Relaxed structures: Ga4N2PAs

A uniaxial stress strained Ga4N2PAs along [0001]. Positive strain is tensile. Indices refer to the conventional cell of the ordered crystal (P3m1). The atoms and the rest of the lattice relaxed, so that the only stress is the imposed one.

Ga4N2PAs (P3m1), +0.75% uniaxial strain along [0001], relaxed in PBE (VASP):
{"group": "P3m1", "cell": {"a": 3.591, "c": 12.009}, "sites": [["As", "1b", "1/3", "2/3", 0.5826], ["Ga", "1a", 0, 0, 0.0011], ["Ga", "1a", 0, 0, 0.4886], ["Ga", "1b", "1/3", "2/3", 0.2118], ["Ga", "1b", "1/3", "2/3", 0.7924], ["N", "1a", 0, 0, 0.8363], ["N", "1b", "1/3", "2/3", 0.0464], ["P", "1a", 0, 0, 0.2928]]}

Ga4N2PAs (P3m1), +1.5% uniaxial strain along [0001], relaxed in PBE (VASP):
{"group": "P3m1", "cell": {"a": 3.585, "c": 12.098}, "sites": [["As", "1b", "1/3", "2/3", 0.5826], ["Ga", "1a", 0, 0, 0.001], ["Ga", "1a", 0, 0, 0.488], ["Ga", "1b", "1/3", "2/3", 0.2115], ["Ga", "1b", "1/3", "2/3", 0.7924], ["N", "1a", 0, 0, 0.8367], ["N", "1b", "1/3", "2/3", 0.0469], ["P", "1a", 0, 0, 0.2929]]}

Ga4N2PAs (P3m1), +2.25% uniaxial strain along [0001], relaxed in PBE (VASP):
{"group": "P3m1", "cell": {"a": 3.579, "c": 12.187}, "sites": [["As", "1b", "1/3", "2/3", 0.5826], ["Ga", "1a", 0, 0, 0.001], ["Ga", "1a", 0, 0, 0.4874], ["Ga", "1b", "1/3", "2/3", 0.2112], ["Ga", "1b", "1/3", "2/3", 0.7925], ["N", "1a", 0, 0, 0.8372], ["N", "1b", "1/3", "2/3", 0.0473], ["P", "1a", 0, 0, 0.2928]]}

Ga4N2PAs (P3m1), +2.25% uniaxial strain along [0001], other dimensions held, relaxed in PBE (VASP):
{"group": "P3m1", "cell": {"a": 3.597, "c": 12.187}, "sites": [["As", "1b", "1/3", "2/3", 0.5822], ["Ga", "1a", 0, 0, 0.001], ["Ga", "1a", 0, 0, 0.4877], ["Ga", "1b", "1/3", "2/3", 0.2114], ["Ga", "1b", "1/3", "2/3", 0.7926], ["N", "1a", 0, 0, 0.8372], ["N", "1b", "1/3", "2/3", 0.0473], ["P", "1a", 0, 0, 0.2926]]}
